Relaxed structures: WMoSe4

In WMoSe4, every Se atom was replaced by S or Te. Each began in the structure of WMoSe4, and the atoms and the lattice relaxed within its symmetry.

WMoSe4 (Cc), relaxed in rev-vdW-DF2 (VASP):
{"group": "Cc", "cell": {"a": 13.57, "b": 6.614, "c": 5.728, "beta": 106.34}, "sites": [["Mo", "4a", 0.3752, 0.3753, 0.1659], ["Se", "4a", 0.0041, 0.3747, 0.9197], ["Se", "4a", 0.0041, 0.1247, 0.419], ["Se", "4a", 0.2461, 0.3753, 0.747], ["Se", "4a", 0.2462, 0.1253, 0.248], ["W", "4a", 0.3752, 0.1253, 0.6678]]}

WMoS4 (Cc), relaxed in rev-vdW-DF2 (VASP):
{"group": "Cc", "cell": {"a": 12.84, "b": 6.345, "c": 5.495, "beta": 106.6}, "sites": [["Mo", "4a", 0.3752, 0.3753, 0.1658], ["S", "4a", 0.0028, 0.3749, 0.9193], ["S", "4a", 0.0028, 0.1249, 0.418], ["S", "4a", 0.2474, 0.375, 0.7475], ["S", "4a", 0.2476, 0.125, 0.249], ["W", "4a", 0.3752, 0.1254, 0.6679]]}

WMoS4 (Cc), held on the lattice of WMoSe4, relaxed in rev-vdW-DF2 (VASP):
{"group": "Cc", "cell": {"a": 13.57, "b": 6.614, "c": 5.729, "beta": 106.34}, "sites": [["Mo", "4a", 0.3752, 0.3754, 0.1652], ["S", "4a", 0.2574, 0.3744, 0.7534], ["S", "4a", 0.2576, 0.1245, 0.2567], ["S", "4a", 0.4927, 0.1245, 0.4133], ["S", "4a", 0.493, 0.3744, 0.9104], ["W", "4a", 0.3752, 0.1254, 0.6684]]}
